Relaxed structures: NaCl

Hydrostatic pressure was applied to NaCl. The atoms and the lattice relaxed at each pressure.

NaCl (Fm-3m), relaxed in SCAN (GPAW):
{"group": "Fm-3m", "cell": {"a": 5.579}, "sites": [["Cl", "4b", 0, 0, 0.5], ["Na", "4a", 0, 0, 0]]}

NaCl (Fm-3m), relaxed in revPBE (SIESTA):
{"group": "Fm-3m", "cell": {"a": 5.838}, "sites": [["Cl", "4b", 0, 0, 0.5], ["Na", "4a", 0, 0, 0]]}

NaCl (Fm-3m), at 1 GPa, relaxed in PBE (GPAW):
{"group": "Fm-3m", "cell": {"a": 5.608}, "sites": [["Cl", "4b", 0, 0, 0.5], ["Na", "4a", 0, 0, 0]]}

NaCl (Fm-3m), at 1 GPa, relaxed in SCAN (GPAW):
{"group": "Fm-3m", "cell": {"a": 5.522}, "sites": [["Cl", "4b", 0, 0, 0.5], ["Na", "4a", 0, 0, 0]]}

NaCl (Fm-3m), at 1 GPa, relaxed in revPBE (SIESTA):
{"group": "Fm-3m", "cell": {"a": 5.749}, "sites": [["Cl", "4b", 0, 0, 0.5], ["Na", "4a", 0, 0, 0]]}

NaCl (Fm-3m), at 2 GPa, relaxed in SCAN (GPAW):
{"group": "Fm-3m", "cell": {"a": 5.472}, "sites": [["Cl", "4b", 0, 0, 0.5], ["Na", "4a", 0, 0, 0]]}

NaCl (Fm-3m), at 2 GPa, relaxed in revPBE (SIESTA):
{"group": "Fm-3m", "cell": {"a": 5.679}, "sites": [["Cl", "4b", 0, 0, 0.5], ["Na", "4a", 0, 0, 0]]}

NaCl (Fm-3m), at 3 GPa, relaxed in PBE (GPAW):
{"group": "Fm-3m", "cell": {"a": 5.496}, "sites": [["Cl", "4b", 0, 0, 0.5], ["Na", "4a", 0, 0, 0]]}

NaCl (Fm-3m), at 3 GPa, relaxed in SCAN (GPAW):
{"group": "Fm-3m", "cell": {"a": 5.427}, "sites": [["Cl", "4b", 0, 0, 0.5], ["Na", "4a", 0, 0, 0]]}

NaCl (Fm-3m), at 3 GPa, relaxed in revPBE (SIESTA):
{"group": "Fm-3m", "cell": {"a": 5.616}, "sites": [["Cl", "4b", 0, 0, 0.5], ["Na", "4a", 0, 0, 0]]}

NaCl (Fm-3m), at 4 GPa, relaxed in SCAN (GPAW):
{"group": "Fm-3m", "cell": {"a": 5.387}, "sites": [["Cl", "4b", 0, 0, 0.5], ["Na", "4a", 0, 0, 0]]}

NaCl (Fm-3m), at 4 GPa, relaxed in revPBE (SIESTA):
{"group": "Fm-3m", "cell": {"a": 5.56}, "sites": [["Cl", "4b", 0, 0, 0.5], ["Na", "4a", 0, 0, 0]]}
